Relaxed structures: SnGe4Se3Te2

Biaxial strain was applied to SnGe4Se3Te2 in the (110) plane. Positive strain is tensile. Indices refer to the conventional cell of the ordered crystal (I4mm). The atoms and the rest of the lattice relaxed, so that the only stress is the imposed one.

SnGe4Se3Te2 (I4mm), unstable to distortion according to a learned potential, relaxed in PBEsol (VASP):
{"group": "I4mm", "cell": {"a": 4.097, "c": 29.517}, "sites": [["Ge", "2a", 0, 0, 0.0022], ["Ge", "2a", 0, 0, 0.2115], ["Ge", "2a", 0, 0, 0.4067], ["Ge", "2a", 0, 0, 0.8018], ["Se", "2a", 0, 0, 0.0906], ["Se", "2a", 0, 0, 0.2983], ["Se", "2a", 0, 0, 0.4947], ["Sn", "2a", 0, 0, 0.5977], ["Te", "2a", 0, 0, 0.6998], ["Te", "2a", 0, 0, 0.8968]]}

SnGe4Se3Te2 (I4mm), -2% biaxial strain in the (110) plane, relaxed in r2SCAN (VASP):
{"group": "Fmm2", "cell": {"a": 5.749, "b": 5.873, "c": 29.497}, "sites": [["Ge", "4a", 0, 0, 0.0029], ["Ge", "4a", 0, 0, 0.2112], ["Ge", "4a", 0, 0, 0.4076], ["Ge", "4a", 0, 0, 0.8024], ["Se", "4a", 0, 0, 0.0901], ["Se", "4a", 0, 0, 0.2972], ["Se", "4a", 0, 0, 0.4944], ["Sn", "4a", 0, 0, 0.5985], ["Te", "4a", 0, 0, 0.6993], ["Te", "4a", 0, 0, 0.8964]]}

SnGe4Se3Te2 (I4mm), -2% biaxial strain in the (110) plane, relaxed in PBEsol (VASP):
{"group": "Fmm2", "cell": {"a": 5.678, "b": 5.8, "c": 28.928}, "sites": [["Ge", "4a", 0, 0, 0.0023], ["Ge", "4a", 0, 0, 0.2096], ["Ge", "4a", 0, 0, 0.405], ["Ge", "4a", 0, 0, 0.8013], ["Se", "4a", 0, 0, 0.0933], ["Se", "4a", 0, 0, 0.2987], ["Se", "4a", 0, 0, 0.4949], ["Sn", "4a", 0, 0, 0.597], ["Te", "4a", 0, 0, 0.7], ["Te", "4a", 0, 0, 0.8978]]}

SnGe4Se3Te2 (I4mm), -1% biaxial strain in the (110) plane, relaxed in r2SCAN (VASP):
{"group": "Fmm2", "cell": {"a": 5.808, "b": 5.87, "c": 29.798}, "sites": [["Ge", "4a", 0, 0, 0.0031], ["Ge", "4a", 0, 0, 0.2118], ["Ge", "4a", 0, 0, 0.4082], ["Ge", "4a", 0, 0, 0.8027], ["Se", "4a", 0, 0, 0.0892], ["Se", "4a", 0, 0, 0.2969], ["Se", "4a", 0, 0, 0.4942], ["Sn", "4a", 0, 0, 0.5989], ["Te", "4a", 0, 0, 0.6991], ["Te", "4a", 0, 0, 0.8959]]}

SnGe4Se3Te2 (I4mm), -1% biaxial strain in the (110) plane, relaxed in PBEsol (VASP):
{"group": "Fmm2", "cell": {"a": 5.736, "b": 5.797, "c": 29.223}, "sites": [["Ge", "4a", 0, 0, 0.0023], ["Ge", "4a", 0, 0, 0.2107], ["Ge", "4a", 0, 0, 0.4058], ["Ge", "4a", 0, 0, 0.8015], ["Se", "4a", 0, 0, 0.0919], ["Se", "4a", 0, 0, 0.2986], ["Se", "4a", 0, 0, 0.4948], ["Sn", "4a", 0, 0, 0.5974], ["Te", "4a", 0, 0, 0.6999], ["Te", "4a", 0, 0, 0.8972]]}

SnGe4Se3Te2 (I4mm), +1% biaxial strain in the (110) plane, relaxed in r2SCAN (VASP):
{"group": "Fmm2", "cell": {"a": 5.863, "b": 5.925, "c": 30.4}, "sites": [["Ge", "4a", 0, 0, 0.1963], ["Ge", "4a", 0, 0, 0.5908], ["Ge", "4a", 0, 0, 0.7871], ["Ge", "4a", 0, 0, 0.9966], ["Se", "4a", 0, 0, 0.5063], ["Se", "4a", 0, 0, 0.7036], ["Se", "4a", 0, 0, 0.9126], ["Sn", "4a", 0, 0, 0.4004], ["Te", "4a", 0, 0, 0.1049], ["Te", "4a", 0, 0, 0.3015]]}

SnGe4Se3Te2 (I4mm), +1% biaxial strain in the (110) plane, relaxed in PBEsol (VASP):
{"group": "Fmm2", "cell": {"a": 5.791, "b": 5.852, "c": 29.814}, "sites": [["Ge", "4a", 0, 0, 0.1979], ["Ge", "4a", 0, 0, 0.5926], ["Ge", "4a", 0, 0, 0.7877], ["Ge", "4a", 0, 0, 0.9978], ["Se", "4a", 0, 0, 0.5055], ["Se", "4a", 0, 0, 0.7018], ["Se", "4a", 0, 0, 0.9107], ["Sn", "4a", 0, 0, 0.402], ["Te", "4a", 0, 0, 0.1037], ["Te", "4a", 0, 0, 0.3004]]}

SnGe4Se3Te2 (I4mm), +2% biaxial strain in the (110) plane, relaxed in r2SCAN (VASP):
{"group": "Fmm2", "cell": {"a": 5.858, "b": 5.984, "c": 30.701}, "sites": [["Ge", "4a", 0, 0, 0.1959], ["Ge", "4a", 0, 0, 0.5902], ["Ge", "4a", 0, 0, 0.7866], ["Ge", "4a", 0, 0, 0.9964], ["Se", "4a", 0, 0, 0.5066], ["Se", "4a", 0, 0, 0.7039], ["Se", "4a", 0, 0, 0.9133], ["Sn", "4a", 0, 0, 0.4], ["Te", "4a", 0, 0, 0.1053], ["Te", "4a", 0, 0, 0.3018]]}

SnGe4Se3Te2 (I4mm), +2% biaxial strain in the (110) plane, relaxed in PBEsol (VASP):
{"group": "Fmm2", "cell": {"a": 5.786, "b": 5.91, "c": 30.109}, "sites": [["Ge", "4a", 0, 0, 0.1976], ["Ge", "4a", 0, 0, 0.5919], ["Ge", "4a", 0, 0, 0.7869], ["Ge", "4a", 0, 0, 0.9979], ["Se", "4a", 0, 0, 0.5057], ["Se", "4a", 0, 0, 0.7019], ["Se", "4a", 0, 0, 0.9118], ["Sn", "4a", 0, 0, 0.4016], ["Te", "4a", 0, 0, 0.1041], ["Te", "4a", 0, 0, 0.3005]]}

SnGe4Se3Te2 (I4mm), +2% biaxial strain in the (110) plane, other dimensions held, relaxed in r2SCAN (VASP):
{"group": "Fmm2", "cell": {"a": 5.867, "b": 5.984, "c": 30.701}, "sites": [["Ge", "4a", 0, 0, 0.1959], ["Ge", "4a", 0, 0, 0.5902], ["Ge", "4a", 0, 0, 0.7867], ["Ge", "4a", 0, 0, 0.9963], ["Se", "4a", 0, 0, 0.5066], ["Se", "4a", 0, 0, 0.7039], ["Se", "4a", 0, 0, 0.9133], ["Sn", "4a", 0, 0, 0.4], ["Te", "4a", 0, 0, 0.1053], ["Te", "4a", 0, 0, 0.3019]]}

SnGe4Se3Te2 (I4mm), +2% biaxial strain in the (110) plane, other dimensions held, relaxed in PBEsol (VASP):
{"group": "Fmm2", "cell": {"a": 5.794, "b": 5.91, "c": 30.109}, "sites": [["Ge", "4a", 0, 0, 0.1975], ["Ge", "4a", 0, 0, 0.5919], ["Ge", "4a", 0, 0, 0.7869], ["Ge", "4a", 0, 0, 0.9979], ["Se", "4a", 0, 0, 0.5057], ["Se", "4a", 0, 0, 0.702], ["Se", "4a", 0, 0, 0.9118], ["Sn", "4a", 0, 0, 0.4016], ["Te", "4a", 0, 0, 0.1041], ["Te", "4a", 0, 0, 0.3005]]}
